Crystal record: Fe2Al5Si5 (Cmcm)

The starting structure is that of V2Al5Ge5 (Cmcm), with V replaced by Fe, and Ge replaced by Si.

VASP relaxed the atoms and the lattice in PBE, with PBE PAW potentials (Al, Si, Fe_pv), a 520 eV cutoff, Gaussian smearing of 0.1 eV and 6×6×3 k-points along the computed cell's own vectors. The spins are collinear and spin–orbit coupling is left out, so no moment has an orbital part. An atom's moment is the part within a sphere round it, so the atoms' moments needn't add up to the cell's.

Computing times, on virtual CPUs of a shared server
Method | k-points | Work | Runs | Total CPU time
PBE (VASP) | 6×6×3 | 1 cell of 24 atoms, relaxed | 5 | 3.5 h
A total includes any relaxation, mostly from another method's geometry, and further runs for band edges, spin states, other properties or references, whose cells and meshes can differ.

A machine-learned potential finds that the relaxed structure, once disturbed, distorts and gains about 15 meV per atom or more. The PBE formation energy is against the pure elements, each relaxed by the same method, and has no fitted corrections. In a test on known compounds, such values lay typically 0.05 eV per atom from measured enthalpies, and over 0.18 in one case of ten. It doesn't show whether the crystal is stable against other compounds.

The crystal is orthorhombic, Cmcm (No. 63), with a = 5.323 Å, b = 12.166 Å, c = 10.928 Å. These and the sites are of the conventional cell, and the computed one has 24 atoms.

Element | Site | Position | Spin moment in PBE (μB)
Al | 4c | 0, 0.7155, 1/4 | 0.00
Al | 8f | 0, 0.3310, 0.0430 | 0.00
Al | 8f | 0, 0.0533, 0.1272 | 0.00
Si | 4c | 0, 0.2329, 1/4 | 0.00
Si | 8f | 0, 0.1498, 0.5727 | 0.00
Si | 8f | 0, 0.5298, 0.1360 | 0.00
Fe | 8g | 0.2486, 0.3980, 1/4 | 0.00

Property | Method and value
Net spin moment of the 24-atom cell | PBE gives 0.00 μB
Formation energy | PBE gives −0.078 eV/atom
Volume | PBE gives 14.75 Å³ per atom

In PBE the state given has no atom with a moment of 0.1 μB or more, and no gap or one of under 0.1 eV. Its spins started with sizes of 3 μB on Fe. The crystal was first relaxed from a start with parallel spins, and two other patterns of signs were then tried at that geometry. Both ended with much the same moments as the first. An order that wasn't tried may lie lower. The relaxation kept the symmetry of the atoms and their starting spins. Any distortions of under 0.02 Å were then averaged out.